Relaxed structures: MgHgZnS3

In MgHgZnS3, every Mg atom was replaced by Be or Ca. Each began in the structure of MgHgZnS3, and the atoms and the lattice relaxed within its symmetry.

MgHgZnS3 (P3m1), relaxed in r2SCAN (VASP):
{"group": "P3m1", "cell": {"a": 3.997, "c": 9.821}, "sites": [["Hg", "1c", "2/3", "1/3", 0.6644], ["Mg", "1b", "1/3", "2/3", 0.3264], ["S", "1a", 0, 0, 0.7701], ["S", "1b", "1/3", "2/3", 0.077], ["S", "1c", "2/3", "1/3", 0.4056], ["Zn", "1a", 0, 0, 0.0066]]}

MgHgZnS3 (P3m1), relaxed in LDA (GPAW):
{"group": "P3m1", "cell": {"a": 3.934, "c": 9.654}, "sites": [["Hg", "1c", "2/3", "1/3", 0.6656], ["Mg", "1b", "1/3", "2/3", 0.326], ["S", "1a", 0, 0, 0.7702], ["S", "1b", "1/3", "2/3", 0.0746], ["S", "1c", "2/3", "1/3", 0.4074], ["Zn", "1a", 0, 0, 0.0063]]}

BeHgZnS3 (P3m1), relaxed in r2SCAN (VASP):
{"group": "P3m1", "cell": {"a": 3.775, "c": 9.577}, "sites": [["Be", "1b", "1/3", "2/3", 0.3205], ["Hg", "1c", "2/3", "1/3", 0.6444], ["S", "1a", 0, 0, 0.7787], ["S", "1b", "1/3", "2/3", 0.1042], ["S", "1c", "2/3", "1/3", 0.3847], ["Zn", "1a", 0, 0, 0.0174]]}

BeHgZnS3 (P3m1), relaxed in PBEsol (VASP):
{"group": "P3m1", "cell": {"a": 3.753, "c": 9.501}, "sites": [["Be", "1b", "1/3", "2/3", 0.322], ["Hg", "1c", "2/3", "1/3", 0.6445], ["S", "1a", 0, 0, 0.7776], ["S", "1b", "1/3", "2/3", 0.1042], ["S", "1c", "2/3", "1/3", 0.3842], ["Zn", "1a", 0, 0, 0.0175]]}

BeHgZnS3 (P3m1), relaxed in LDA (GPAW):
{"group": "P3m1", "cell": {"a": 3.711, "c": 9.409}, "sites": [["Be", "1b", "1/3", "2/3", 0.3218], ["Hg", "1c", "2/3", "1/3", 0.6444], ["S", "1a", 0, 0, 0.7786], ["S", "1b", "1/3", "2/3", 0.1034], ["S", "1c", "2/3", "1/3", 0.3842], ["Zn", "1a", 0, 0, 0.0176]]}

CaHgZnS3 (P3m1), relaxed in PBEsol (VASP):
{"group": "P3m1", "cell": {"a": 4.094, "c": 10.215}, "sites": [["Ca", "1b", "1/3", "2/3", 0.3236], ["Hg", "1c", "2/3", "1/3", 0.6794], ["S", "1a", 0, 0, 0.7666], ["S", "1b", "1/3", "2/3", 0.0556], ["S", "1c", "2/3", "1/3", 0.4321], ["Zn", "1a", 0, 0, 0.9927]]}
